Crystal record: ScGe2NbTe8 (Cm)

The starting structure is that of ZrGeTe4 (Cmc2_1), with Zr replaced by equal parts of Sc and Nb in one ordered arrangement.

Method
We optimised the atoms and lattice with plane-wave PBEsol in VASP, keeping the symmetry. For comparison we relaxed it with the machine-learned potential PET-OMAD-S.

Computing times, on virtual CPUs of a shared server
Method | k-points | One run
PBEsol (VASP) | 7×7×3 | not given
r2SCAN (GPAW) | 7×7×3 | 19 min on 8 CPUs
HSEsol (VASP) | 4×4×2 | not given
PET-OMAD-S | n/a | under 1 s on 1 CPU
One run is the wall time to compute the 12-atom cell from scratch, at fixed geometry with those k-points, plus any analysis of its bands, orbitals and charges, which differs between methods.

Structure
data_ScGe2NbTe8
_symmetry_space_group_name_H-M 'Cm'
_symmetry_Int_Tables_number 8
_cell_length_a 15.996
_cell_length_b 3.852
_cell_length_c 10.826
_cell_angle_alpha 90
_cell_angle_beta 90.01
_cell_angle_gamma 90
loop_
_atom_site_label
_atom_site_fract_x
_atom_site_fract_y
_atom_site_fract_z
Sc1 0.3481 0 0.7341
Ge1 0.2303 0 0.544
Ge2 0.7694 0 0.0385
Nb1 0.652 0 0.2241
Te1 0.0196 0 0.259
Te2 0.9863 0 0.7504
Te3 0.1038 0 0.0367
Te4 0.8989 0 0.5323
Te5 0.274 0 0.3004
Te6 0.7171 0 0.803
Te7 0.6179 0 0.4917
Te8 0.3827 0 0.0079

Sc has 1 Ge at 2.79 and 7 Te at 2.94 to 3.02 Å; Nb has 1 Ge at 2.75 and 7 Te at 2.86 to 2.95 Å.

Stability
At 0 K, PET-OMAD-S finds a vibration that is very soft or unstable.

Properties
Formation energy (eV/atom): PBEsol gives −0.395, PET-OMAD-S gives −0.395
Volume per atom (Å³): PBEsol gives 27.80, PET-OMAD-S gives 27.57
Bulk modulus (GPa): PET-OMAD-S gives 29

It has no band gap in PBEsol.